Trigonal In5NAs4 from first principles

The starting structure is that of InAs (F-43m), with 1/5 of the As replaced by N in one ordered arrangement.

How was it computed?
The DFT code relaxed the cell in PBE, with the DFT code's soft PAW datasets, plane waves to 420 eV, Gaussian smearing of 0.1 eV. A copy was also relaxed with the machine-learned potential PET-MAD-S 1.6.

Computing times, on virtual CPUs of a shared Intel Xeon (Granite Rapids) server
Method | k-points | One run
PBE | 8×8×8 | 2.7 min on 2 CPUs
r2SCAN | 8×8×8 | 4.2 min on 1 CPU
PET-MAD-S 1.6 | n/a | under 1 s on 1 CPU
One run is the wall time to compute the 10-atom cell from scratch, at fixed geometry with those k-points, plus any analysis of its bands, orbitals and charges, which differs between methods.

The density of states is a broadened average over interpolated bands, and can be 20% or more from the value at the Fermi level itself.

Where are the atoms?
The crystal is trigonal (R3m). Its primitive cell in POSCAR format:
In5NAs4
1.0
-2.1119 3.6579 0
2.1119 3.6579 0
-2.1119 -1.2193 -17.3119
N As In
1 4 5
Direct
0.6002 0.7995 0.1993
0.9951 0.0099 0.0148
0.2054 0.5892 0.3838
0.8021 0.3959 0.5938
0.3985 0.2029 0.8044
0.6422 0.7156 0.0734
0.2571 0.4857 0.2286
0.8535 0.2931 0.4396
0.4498 0.1004 0.6506
0.0461 0.9078 0.8618

What is known of its stability?
At 0 K, PBE finds no imaginary vibration at the zone centre.

What does the calculation predict?
Property | Method and value
Formation energy (eV/atom) | PBE gives −0.030, PET-MAD-S 1.6 gives −0.183
Volume per atom (Å³) | PBE gives 26.75, PET-MAD-S 1.6 gives 25.60
Bulk modulus (GPa) | PET-MAD-S 1.6 gives 62
Density of states at E_F (states/eV per atom) | PBE gives 0.10
Highest phonon at Γ (cm⁻¹) | PBE gives 466, PET-MAD-S 1.6 gives 518

It has no band gap in PBE.